Relaxed structures: BaZrTe6

One point defect at a time was put into BaZrTe6: Te vacancy (site 1 of 6); Zr interstitial; Te interstitial. The perfect cell has 32 atoms. Its lattice was held, and the atoms relaxed.

A neutral Te vacancy (site 1 of 6) in BaZrTe6 (Amm2), 32-atom cell, relaxed in PBE+D3(BJ):
31
Lattice="0 8.6493 0 -8.6146 -4.3246 0 4.3073 2.1623 13.0117" pbc="T T T"
Te -2.086 -0.001 1.891
Te -2.221 4.326 1.891
Te -6.461 0 2.072
Te 0.109 1.929 2.062
Te -4.416 2.395 2.062
Te -4.421 6.239 2.06
Te 0.113 6.735 2.06
Zr -4.224 -0.013 4.079
Zr -0.084 4.337 4.079
Zr -0.097 0.006 4.278
Zr -4.21 4.319 4.278
Te -6.454 -2.261 5.054
Te -2.154 2.162 5.147
Te -6.468 2.261 5.054
Te -2.154 6.487 5.141
Te -4.312 0.002 7.046
Te 0.004 4.323 7.046
Te -4.311 4.324 7.217
Te 0.004 8.65 7.217
Ba -2.154 2.162 8.637
Ba 2.148 2.189 8.603
Ba -2.154 6.487 8.613
Ba 2.159 6.46 8.603
Te 2.154 8.649 11.423
Te -4.308 -2.163 11.5
Te -2.158 0.001 11.477
Te -2.15 4.323 11.477
Te 2.154 4.325 11.456
Te 0.001 6.487 11.5
Te -4.304 2.164 11.598
Te -0.004 2.161 11.598

A neutral Zr interstitial in BaZrTe6 (Amm2), 32-atom cell, relaxed in PBE+D3(BJ):
33
Lattice="0 8.6493 0 -8.6146 -4.3246 0 4.3073 2.1623 13.0117" pbc="T T T"
Te -4.307 2.228 1.565
Te -2.185 0.048 1.91
Te -6.433 0.057 1.91
Te -0.023 2.227 1.869
Te -6.43 4.408 1.91
Te -2.182 4.399 1.91
Te 0.023 6.553 1.869
Te -4.307 -2.097 2.579
Zr 0 0.066 4.02
Zr -4.309 0.601 4.001
Zr -4.306 3.855 4.001
Zr 0 4.39 4.025
Te -6.539 2.23 5.047
Te -2.076 2.226 5.047
Te 1.622 2.228 5.133
Te -1.622 6.553 5.133
Zr -4.307 -2.097 5.497
Te -4.313 0.141 7.078
Te -4.302 4.315 7.078
Te 0 0.066 7.166
Te 0 4.39 7.172
Ba -2.108 2.221 8.643
Ba 2.108 6.559 8.643
Ba 2.126 2.22 8.698
Ba -2.126 6.561 8.698
Te -2.168 4.385 11.422
Te 2.168 4.395 11.422
Te -4.307 -2.097 11.512
Te -2.145 0.072 11.481
Te -4.307 2.228 11.469
Te -0.006 2.216 11.499
Te 0.006 6.564 11.499
Te 2.145 8.709 11.481

A neutral Te interstitial in BaZrTe6 (Amm2), 32-atom cell, relaxed in PBE+D3(BJ):
33
Lattice="0 8.6493 0 -8.6146 -4.3246 0 4.3073 2.1623 13.0117" pbc="T T T"
Te -2.218 0.015 1.028
Te -6.715 -0.02 1.854
Te -6.337 4.306 1.855
Te -4.385 -2.01 2.035
Te -2.218 4.326 2.047
Te -0.049 6.638 2.031
Te -4.416 1.993 2.068
Te -0.024 1.992 2.076
Te -2.218 0.067 3.915
Zr -4.396 4.353 4.176
Zr -0.041 4.351 4.178
Zr -4.991 -0.096 4.29
Zr 0.555 8.559 4.292
Te -6.574 -2.202 5.22
Te -6.476 2.124 5.214
Te -2.22 2.659 5.263
Te -2.217 6.07 5.277
Te -4.306 -0.01 7.133
Te -0.134 0.006 7.134
Te -4.412 4.345 7.229
Te -0.024 4.33 7.23
Ba -2.244 2.163 8.689
Ba 2.087 2.171 8.678
Ba -2.194 6.493 8.705
Ba 2.089 6.498 8.661
Te -4.322 -2.15 11.475
Te -2.221 0.009 11.504
Te -0.121 2.173 11.468
Te -2.22 4.329 11.504
Te 2.083 4.373 11.495
Te 2.091 8.623 11.509
Te -4.388 2.168 11.574
Te -0.05 6.497 11.58
